Computed properties of Mo2Cu3Ag3 (Amm2)

Mo2Cu3Ag3 was derived from Mo2Ru3Ag3 (Amm2; itself made from WRu3 by substitution) by replacing Ru by Cu.

Method
Structure relaxed by r2SCAN in our DFT code. Also run on that structure: the hybrid HSE06 (our DFT code). Relaxed separately: PBEsol (our DFT code) and the machine-learned potential MACE-MPA-0.

Computing times, on virtual CPUs of a shared AMD EPYC server
Method | k-points | One run
r2SCAN (our DFT code) | 9×8×8 | 3.4 min on 1 CPU
PBEsol (our DFT code) | 9×8×8 | 1.8 min on 1 CPU
MVS (VASP) | 9×8×8 | not given
r2SCAN+SOC (our DFT code) | 9×8×8 | 3.7 min on 2 CPUs
HSE06 (our DFT code) | 7×7×7 | 90 s on 8 CPUs
MACE-MPA-0 | n/a | under 1 s on 1 CPU
One run is the wall time to compute the 8-atom cell from scratch, at fixed geometry with those k-points, plus any analysis of its bands, orbitals and charges, which differs between methods.

A machine-learned potential finds that this structure, once disturbed, distorts and gains at least 325 meV per atom. HSE06 tends to make a metal's bands too wide and its moments too large, so a GGA is often nearer to measurement. The density of states is a broadened average over interpolated bands, and can be 20% or more from the value at the Fermi level itself.

Structure
The crystal is orthorhombic (Amm2). Its primitive cell in POSCAR format:
Mo2Cu3Ag3
1.0
4.3305 0 0
0 2.7981 4.9247
0 -2.7981 4.9247
Mo Cu Ag
2 3 3
Direct
0 0.3279 0.3279
0.5 0.6986 0.6986
0.5 0.6436 0.1833
0.5 0.1833 0.6436
0 0.8398 0.8398
0.5 0.1564 0.1564
0 0.3327 0.8178
0 0.8178 0.3327

Properties
Property | Method and value
Formation energy (eV/atom) | r2SCAN gives 0.642, PBEsol gives 0.580, MACE-MPA-0 gives 0.570
Volume per atom (Å³) | r2SCAN gives 14.92, PBEsol gives 14.58, MACE-MPA-0 gives 15.49
Bulk modulus (GPa) | PBEsol gives 167
Density of states at E_F (states/eV per atom) | r2SCAN gives 0.82, HSE06 gives 0.63, PBEsol gives 0.87
Shear modulus (GPa) | PBEsol gives 46
Debye temperature from elasticity (K) | PBEsol gives 295
Highest phonon at Γ (cm⁻¹) | PBEsol gives 234, MACE-MPA-0 gives 208

It has no band gap in r2SCAN, and the states at the Fermi level are mainly Mo d. It has none in HSE06 either.

Stability
At 0 K, PBEsol finds no imaginary vibration at the zone centre, though MACE-MPA-0 finds it unstable against strain. In r2SCAN it is unstable against its elements.